Relaxed structures: GeBi2Sb2Te7

The amount of Zr in GeBi2Sb2Te7 was varied, by putting it in place of one Bi atom (site 1 of 2) in cells of 36 and 24 atoms. In each cell the atoms and the lattice relaxed.

GeBi2Sb2Te7 (P3m1), relaxed in rev-vdW-DF2 (VASP):
{"group": "P3m1", "cell": {"a": 4.346, "c": 23.821}, "sites": [["Bi", "1c", "2/3", "1/3", 0.6543], ["Bi", "1c", "2/3", "1/3", 0.9181], ["Ge", "1a", 0, 0, 0.4961], ["Sb", "1b", "1/3", "2/3", 0.0879], ["Sb", "1b", "1/3", "2/3", 0.3428], ["Te", "1a", 0, 0, 0.0054], ["Te", "1a", 0, 0, 0.2714], ["Te", "1a", 0, 0, 0.7289], ["Te", "1b", "1/3", "2/3", 0.5663], ["Te", "1b", "1/3", "2/3", 0.8433], ["Te", "1c", "2/3", "1/3", 0.1594], ["Te", "1c", "2/3", "1/3", 0.4262]]}

Zr substituting for Bi (site 1 of 2) in GeBi2Sb2Te7 (P3m1), 16.7% Zr, relaxed in rev-vdW-DF2 (VASP):
{"group": "P31m", "cell": {"a": 7.533, "c": 23.66}, "sites": [["Bi", "1a", 0, 0, 0.6548], ["Bi", "2b", "1/3", "2/3", 0.6539], ["Bi", "2b", "1/3", "2/3", 0.9175], ["Ge", "3c", 0, 0.3323, 0.4954], ["Sb", "3c", 0, 0.6666, 0.3423], ["Sb", "3c", 0, 0.6673, 0.0892], ["Te", "1a", 0, 0, 0.1593], ["Te", "1a", 0, 0, 0.4249], ["Te", "2b", "1/3", "2/3", 0.1592], ["Te", "2b", "1/3", "2/3", 0.4249], ["Te", "3c", 0, 0.3152, 0.0009], ["Te", "3c", 0, 0.3336, 0.2703], ["Te", "3c", 0, 0.3346, 0.7285], ["Te", "3c", 0, 0.6672, 0.5652], ["Te", "3c", 0, 0.6919, 0.8499], ["Zr", "1a", 0, 0, 0.925]]}

Zr substituting for Bi (site 1 of 2) in GeBi2Sb2Te7 (P3m1), 25% Zr, relaxed in rev-vdW-DF2 (VASP):
24
Lattice="4.2985 0 0 -2.1493 3.7227 0 0 0 48.0211" pbc="T T T"
Te 0 0 0.119
Sb 0 2.482 2.117
Te 2.149 1.241 3.835
Te 0 0 6.602
Sb 0 2.482 8.328
Te 2.149 1.241 10.316
Ge 0 0 12.019
Te 0 2.482 13.683
Bi 2.149 1.241 15.83
Te 0 0 17.604
Te 0 2.482 20.574
Zr 2.149 1.241 22.153
Te 0 0 23.874
Sb 0 2.482 26.062
Te 2.149 1.241 27.713
Te 0 0 30.439
Sb 0 2.482 32.173
Te 2.149 1.241 34.123
Ge 0 0 35.839
Te 0 2.482 37.482
Bi 2.149 1.241 39.632
Te 0 0 41.413
Te 0 2.482 44.253
Bi 2.149 1.241 46.059
